Relaxed structures: Ti3VC2N2

In Ti3VC2N2, one V atom in 4 was replaced by Nb, Sn or W. All runs used one cell of 32 atoms, in which the atoms and the lattice relaxed.

Ti3VC2N2 (P4/mmm), relaxed in PBEsol:
{"group": "P4/mmm", "cell": {"a": 4.195, "c": 4.226}, "sites": [["C", "2f", 0, 0.5, 0], ["N", "1b", 0, 0, 0.5], ["N", "1d", 0.5, 0.5, 0.5], ["Ti", "1c", 0.5, 0.5, 0], ["Ti", "2e", 0, 0.5, 0.5], ["V", "1a", 0, 0, 0]]}

Ti3VC2N2 (P4/mmm), relaxed in r2SCAN+SOC:
{"group": "P4/mmm", "cell": {"a": 4.222, "c": 4.262}, "sites": [["C", "2f", 0, 0.5, 0], ["N", "1b", 0, 0, 0.5], ["N", "1d", 0.5, 0.5, 0.5], ["Ti", "1c", 0.5, 0.5, 0], ["Ti", "2e", 0, 0.5, 0.5], ["V", "1a", 0, 0, 0]]}

Ti3VC2N2 (P4/mmm), relaxed in HSE06:
{"group": "P4/mmm", "cell": {"a": 4.191, "c": 4.24}, "sites": [["C", "2f", 0, 0.5, 0], ["N", "1b", 0, 0, 0.5], ["N", "1d", 0.5, 0.5, 0.5], ["Ti", "1c", 0.5, 0.5, 0], ["Ti", "2e", 0, 0.5, 0.5], ["V", "1a", 0, 0, 0]]}

Nb substituting for V in Ti3VC2N2 (P4/mmm), 1 in 4, relaxed in r2SCAN:
{"group": "I4/mmm", "cell": {"a": 8.499, "c": 8.551}, "sites": [["C", "8i", 0, 0.2554, 0], ["C", "8j", 0, 0.2494, 0.5], ["N", "4d", 0, 0.5, 0.25], ["N", "4e", 0, 0, 0.2538], ["N", "8f", 0.25, 0.25, 0.25], ["Nb", "2a", 0, 0, 0], ["Ti", "8h", 0.2485, 0.2485, 0.5], ["Ti", "16n", 0, 0.253, 0.2515], ["V", "2b", 0, 0, 0.5], ["V", "4c", 0, 0.5, 0]]}

Nb substituting for V in Ti3VC2N2 (P4/mmm), 1 in 4, relaxed in PBEsol:
{"group": "I4/mmm", "cell": {"a": 8.443, "c": 8.481}, "sites": [["C", "8i", 0, 0.2558, 0], ["C", "8j", 0, 0.2495, 0.5], ["N", "4d", 0, 0.5, 0.25], ["N", "4e", 0, 0, 0.2545], ["N", "8f", 0.25, 0.25, 0.25], ["Nb", "2a", 0, 0, 0], ["Ti", "8h", 0.2486, 0.2486, 0.5], ["Ti", "16n", 0, 0.2527, 0.2513], ["V", "2b", 0, 0, 0.5], ["V", "4c", 0, 0.5, 0]]}

Nb substituting for V in Ti3VC2N2 (P4/mmm), 1 in 4, relaxed in r2SCAN+SOC:
{"group": "I4/mmm", "cell": {"a": 8.498, "c": 8.551}, "sites": [["C", "8i", 0, 0.2553, 0], ["C", "8j", 0, 0.2494, 0.5], ["N", "4d", 0, 0.5, 0.25], ["N", "4e", 0, 0, 0.2538], ["N", "8f", 0.25, 0.25, 0.25], ["Nb", "2a", 0, 0, 0], ["Ti", "8h", 0.2485, 0.2485, 0.5], ["Ti", "16n", 0, 0.253, 0.2516], ["V", "2b", 0, 0, 0.5], ["V", "4c", 0, 0.5, 0]]}

Nb substituting for V in Ti3VC2N2 (P4/mmm), 1 in 4, relaxed in HSE06:
{"group": "I4/mmm", "cell": {"a": 8.439, "c": 8.505}, "sites": [["C", "8i", 0, 0.2556, 0], ["C", "8j", 0, 0.2492, 0.5], ["N", "4d", 0, 0.5, 0.25], ["N", "4e", 0, 0, 0.2537], ["N", "8f", 0.25, 0.25, 0.25], ["Nb", "2a", 0, 0, 0], ["Ti", "8h", 0.2485, 0.2485, 0.5], ["Ti", "16n", 0, 0.2532, 0.2515], ["V", "2b", 0, 0, 0.5], ["V", "4c", 0, 0.5, 0]]}

Sn substituting for V in Ti3VC2N2 (P4/mmm), 1 in 4, relaxed in r2SCAN:
{"group": "I4/mmm", "cell": {"a": 8.529, "c": 8.589}, "sites": [["C", "8i", 0, 0.2579, 0], ["C", "8j", 0, 0.2485, 0.5], ["N", "4d", 0, 0.5, 0.25], ["N", "4e", 0, 0, 0.2571], ["N", "8f", 0.25, 0.25, 0.25], ["Sn", "2a", 0, 0, 0], ["Ti", "8h", 0.2475, 0.2475, 0.5], ["Ti", "16n", 0, 0.255, 0.2542], ["V", "2b", 0, 0, 0.5], ["V", "4c", 0, 0.5, 0]]}

Sn substituting for V in Ti3VC2N2 (P4/mmm), 1 in 4, relaxed in PBEsol:
{"group": "I4/mmm", "cell": {"a": 8.474, "c": 8.528}, "sites": [["C", "8i", 0, 0.2586, 0], ["C", "8j", 0, 0.2485, 0.5], ["N", "4d", 0, 0.5, 0.25], ["N", "4e", 0, 0, 0.2582], ["N", "8f", 0.25, 0.25, 0.25], ["Sn", "2a", 0, 0, 0], ["Ti", "8h", 0.2475, 0.2475, 0.5], ["Ti", "16n", 0, 0.255, 0.2539], ["V", "2b", 0, 0, 0.5], ["V", "4c", 0, 0.5, 0]]}

Sn substituting for V in Ti3VC2N2 (P4/mmm), 1 in 4, relaxed in r2SCAN+SOC:
{"group": "I4/mmm", "cell": {"a": 8.529, "c": 8.589}, "sites": [["C", "8i", 0, 0.2579, 0], ["C", "8j", 0, 0.2485, 0.5], ["N", "4d", 0, 0.5, 0.25], ["N", "4e", 0, 0, 0.2571], ["N", "8f", 0.25, 0.25, 0.25], ["Sn", "2a", 0, 0, 0], ["Ti", "8h", 0.2475, 0.2475, 0.5], ["Ti", "16n", 0, 0.255, 0.2542], ["V", "2b", 0, 0, 0.5], ["V", "4c", 0, 0.5, 0]]}

Sn substituting for V in Ti3VC2N2 (P4/mmm), 1 in 4, relaxed in HSE06:
{"group": "I4/mmm", "cell": {"a": 8.474, "c": 8.539}, "sites": [["C", "8i", 0, 0.2587, 0], ["C", "8j", 0, 0.2478, 0.5], ["N", "4d", 0, 0.5, 0.25], ["N", "4e", 0, 0, 0.2569], ["N", "8f", 0.25, 0.25, 0.25], ["Sn", "2a", 0, 0, 0], ["Ti", "8h", 0.2475, 0.2475, 0.5], ["Ti", "16n", 0, 0.2551, 0.255], ["V", "2b", 0, 0, 0.5], ["V", "4c", 0, 0.5, 0]]}

W substituting for V in Ti3VC2N2 (P4/mmm), 1 in 4, relaxed in r2SCAN:
{"group": "I4/mmm", "cell": {"a": 8.47, "c": 8.55}, "sites": [["C", "8i", 0, 0.2525, 0], ["C", "8j", 0, 0.2497, 0.5], ["N", "4d", 0, 0.5, 0.25], ["N", "4e", 0, 0, 0.2516], ["N", "8f", 0.25, 0.25, 0.25], ["Ti", "8h", 0.2489, 0.2489, 0.5], ["Ti", "16n", 0, 0.2521, 0.2512], ["V", "2b", 0, 0, 0.5], ["V", "4c", 0, 0.5, 0], ["W", "2a", 0, 0, 0]]}

W substituting for V in Ti3VC2N2 (P4/mmm), 1 in 4, relaxed in PBEsol:
{"group": "I4/mmm", "cell": {"a": 8.416, "c": 8.481}, "sites": [["C", "8i", 0, 0.2532, 0], ["C", "8j", 0, 0.2497, 0.5], ["N", "4d", 0, 0.5, 0.25], ["N", "4e", 0, 0, 0.2523], ["N", "8f", 0.25, 0.25, 0.25], ["Ti", "8h", 0.249, 0.249, 0.5], ["Ti", "16n", 0, 0.252, 0.251], ["V", "2b", 0, 0, 0.5], ["V", "4c", 0, 0.5, 0], ["W", "2a", 0, 0, 0]]}

W substituting for V in Ti3VC2N2 (P4/mmm), 1 in 4, relaxed in r2SCAN+SOC:
{"group": "I4/mmm", "cell": {"a": 8.47, "c": 8.55}, "sites": [["C", "8i", 0, 0.2525, 0], ["C", "8j", 0, 0.2497, 0.5], ["N", "4d", 0, 0.5, 0.25], ["N", "4e", 0, 0, 0.2516], ["N", "8f", 0.25, 0.25, 0.25], ["Ti", "8h", 0.2489, 0.2489, 0.5], ["Ti", "16n", 0, 0.2521, 0.2512], ["V", "2b", 0, 0, 0.5], ["V", "4c", 0, 0.5, 0], ["W", "2a", 0, 0, 0]]}

W substituting for V in Ti3VC2N2 (P4/mmm), 1 in 4, relaxed in HSE06:
{"group": "I4/mmm", "cell": {"a": 8.414, "c": 8.5}, "sites": [["C", "8i", 0, 0.2534, 0], ["C", "8j", 0, 0.2496, 0.5], ["N", "4d", 0, 0.5, 0.25], ["N", "4e", 0, 0, 0.252], ["N", "8f", 0.25, 0.25, 0.25], ["Ti", "8h", 0.2489, 0.2489, 0.5], ["Ti", "16n", 0, 0.2521, 0.2511], ["V", "2b", 0, 0, 0.5], ["V", "4c", 0, 0.5, 0], ["W", "2a", 0, 0, 0]]}
